HfGeSi4N8 (F-43m)

This crystal was built from GeSi2N4 (Fd-3m; itself made from Si3N4 by substitution) by replacing 50% of the Ge by Zr in an ordered pattern, then replacing Zr by Hf.

How was it computed?
Structure relaxed by PBEsol in the program VASP. Also run on that structure: the hybrid B3LYP (VASP). Relaxed separately: the machine-learned potential PET-MAD-S 1.6+D3(BJ).

Computing times, on virtual CPUs of a shared server
Method | k-points | One run
PBEsol (VASP) | 5×5×5 | not given
GLLB-SC (GPAW) | 5×5×5 | 96 s on 2 CPUs
B3LYP (VASP) | 3×3×3 | not given
PET-MAD-S 1.6+D3(BJ) | n/a | under 1 s on 1 CPU
One run is the wall time to compute the 14-atom cell from scratch, at fixed geometry with those k-points, plus any analysis of its bands, orbitals and charges, which differs between methods.

Where are the atoms?
The crystal is cubic (F-43m). Its primitive cell in fractional coordinates:
a, b, c = 5.705, 5.705, 5.705 Å; α, β, γ = 60°, 60°, 60°
N 0.3631 0.3631 0.3631
N 0.3254 0.8915 0.8915
N 0.8915 0.8915 0.3254
N 0.8915 0.3254 0.8915
N 0.3631 0.3631 0.9106
N 0.3631 0.9106 0.3631
N 0.8915 0.8915 0.8915
N 0.9106 0.3631 0.3631
Si 0.1232 0.1232 0.6303
Si 0.1232 0.6303 0.1232
Si 0.6303 0.1232 0.1232
Si 0.1232 0.1232 0.1232
Hf 0.75 0.75 0.75
Ge 0.5 0.5 0.5

What is known of its stability?
At 0 K, PBEsol finds no imaginary vibration at the zone centre.

What does the calculation predict?
Band gap (eV): PBEsol gives 2.99, B3LYP gives 4.90
Formation energy (eV/atom): PBEsol gives −1.006, PET-MAD-S 1.6+D3(BJ) gives −1.046
Volume per atom (Å³): PBEsol gives 9.38, PET-MAD-S 1.6+D3(BJ) gives 9.22
Mean static permittivity: PBEsol gives 14.2

In PBEsol the gap is indirect; the valence edge is mainly N p; the conduction edge is mainly Ge s and N s. PBE in the program GPAW disagrees on the formation energy, giving −0.716 eV/atom. The tight-binding model GFN1-xTB disagrees on the band gap, giving 1.76 eV.